Magnetic moments of KAgV2O6 (C2/c)

The starting structure is Materials Project mp-1211316.

VASP relaxed the atoms and the lattice in PBE+U, with PBE PAW potentials (O, K_sv, V_pv, Ag), a 520 eV cutoff, Gaussian smearing of 0.05 eV, U = 3.25 eV on V d and 3×3×4 k-points along the computed cell's own vectors. r2SCAN was run once at that geometry, with no U, from the same starting spins. The spins are collinear and spin–orbit coupling is left out, so no moment has an orbital part. An atom's moment is the part within a sphere round it, so the atoms' moments needn't add up to the cell's.

Computing times, on virtual CPUs of a shared Intel Xeon server
Method | k-points | Work | Runs | Total CPU time
PBE+U (VASP) | 3×3×4 | 1 cell of 20 atoms, relaxed | 5 | 1.9 h
r2SCAN (VASP) | 3×3×4 | 1 cell of 20 atoms, fixed geometry | 1 | 53 min
A total includes any relaxation, mostly from another method's geometry, and further runs for band edges, spin states, other properties or references, whose cells and meshes can differ.

The PBE+U formation energy is against the pure elements, each relaxed by the same method but with no U on V. It includes the fitted corrections of Wang et al. (2021) that the Materials Project uses: −0.687 eV for each O and −1.700 eV for each V. In a test on known compounds, such values lay typically 0.05 eV per atom from measured enthalpies, and over 0.18 in one case of ten. It doesn't show whether the crystal is stable against other compounds.

Property | Method and value
Net spin moment of the 20-atom cell | PBE+U gives 0.00 μB, r2SCAN gives 0.00 μB
Formation energy | PBE+U gives −2.098 eV/atom
Volume | PBE+U gives 16.13 Å³ per atom

In PBE+U the state given has no atom with a moment of 0.1 μB or more, and a gap at the computed k-points. Its spins started with sizes of 3 μB on V. The crystal was first relaxed from a start with parallel spins, and two other patterns of signs were then tried at that geometry. Both ended with much the same moments as the first. An order that wasn't tried may lie lower. The relaxation kept the symmetry of the atoms and their starting spins. Any distortions of under 0.02 Å were then averaged out.

The crystal is monoclinic, C2/c (No. 15), with a = 10.932 Å, b = 10.300 Å, c = 5.948 Å, β = 105.5°. These and the sites are of the conventional cell, and the computed one has 20 atoms.

Element | Site | Position | Spin moment in PBE+U (μB) | Spin moment in r2SCAN (μB)
O | 8f | 0.1543, 0.0109, 0.5092 | 0.00 | 0.00
O | 8f | 0.3730, 0.0856, 0.3531 | 0.00 | 0.00
O | 8f | 0.1534, 0.2347, 0.2159 | 0.00 | 0.00
K | 4e | 0, 0.2032, 3/4 | 0.00 | 0.00
V | 8f | 0.2121, 0.0845, 0.2763 | 0.00 | 0.00
Ag | 4e | 0, 0.4031, 1/4 | 0.00 | 0.00